Relaxed structures: YSeH

Biaxial strain was applied to YSeH in the (0001) plane. Positive strain is tensile. Indices refer to the conventional cell of the ordered crystal (P-6m2). The atoms and the rest of the lattice relaxed, so that the only stress is the imposed one.

YSeH (P-6m2), relaxed in PBE (VASP):
{"group": "P-6m2", "cell": {"a": 3.844, "c": 3.917}, "sites": [["H", "1a", 0, 0, 0], ["Se", "1d", "1/3", "2/3", 0.5], ["Y", "1e", "2/3", "1/3", 0]]}

YSeH (P-6m2), relaxed in revPBE (GPAW):
{"group": "P-6m2", "cell": {"a": 3.861, "c": 3.938}, "sites": [["H", "1a", 0, 0, 0], ["Se", "1d", "1/3", "2/3", 0.5], ["Y", "1e", "2/3", "1/3", 0]]}

YSeH (P-6m2), +0.5% biaxial strain in the (0001) plane, relaxed in PBE (VASP):
{"group": "P-6m2", "cell": {"a": 3.863, "c": 3.909}, "sites": [["H", "1a", 0, 0, 0], ["Se", "1d", "1/3", "2/3", 0.5], ["Y", "1e", "2/3", "1/3", 0]]}

YSeH (P-6m2), +0.5% biaxial strain in the (0001) plane, relaxed in revPBE (GPAW):
{"group": "P-6m2", "cell": {"a": 3.881, "c": 3.931}, "sites": [["H", "1a", 0, 0, 0], ["Se", "1d", "1/3", "2/3", 0.5], ["Y", "1e", "2/3", "1/3", 0]]}

YSeH (P-6m2), +1% biaxial strain in the (0001) plane, relaxed in PBE (VASP):
{"group": "P-6m2", "cell": {"a": 3.882, "c": 3.902}, "sites": [["H", "1a", 0, 0, 0], ["Se", "1d", "1/3", "2/3", 0.5], ["Y", "1e", "2/3", "1/3", 0]]}

YSeH (P-6m2), +1% biaxial strain in the (0001) plane, relaxed in revPBE (GPAW):
{"group": "P-6m2", "cell": {"a": 3.9, "c": 3.924}, "sites": [["H", "1a", 0, 0, 0], ["Se", "1d", "1/3", "2/3", 0.5], ["Y", "1e", "2/3", "1/3", 0]]}

YSeH (P-6m2), +1.5% biaxial strain in the (0001) plane, relaxed in PBE (VASP):
{"group": "P-6m2", "cell": {"a": 3.901, "c": 3.895}, "sites": [["H", "1a", 0, 0, 0], ["Se", "1d", "1/3", "2/3", 0.5], ["Y", "1e", "2/3", "1/3", 0]]}

YSeH (P-6m2), +1.5% biaxial strain in the (0001) plane, relaxed in revPBE (GPAW):
{"group": "P-6m2", "cell": {"a": 3.919, "c": 3.918}, "sites": [["H", "1a", 0, 0, 0], ["Se", "1d", "1/3", "2/3", 0.5], ["Y", "1e", "2/3", "1/3", 0]]}

YSeH (P-6m2), +1.5% biaxial strain in the (0001) plane, other dimensions held, relaxed in PBE (VASP):
{"group": "P-6m2", "cell": {"a": 3.901, "c": 3.916}, "sites": [["H", "1a", 0, 0, 0], ["Se", "1d", "1/3", "2/3", 0.5], ["Y", "1e", "2/3", "1/3", 0]]}

YSeH (P-6m2), +1.5% biaxial strain in the (0001) plane, other dimensions held, relaxed in revPBE (GPAW):
{"group": "P-6m2", "cell": {"a": 3.919, "c": 3.938}, "sites": [["H", "1a", 0, 0, 0], ["Se", "1d", "1/3", "2/3", 0.5], ["Y", "1e", "2/3", "1/3", 0]]}
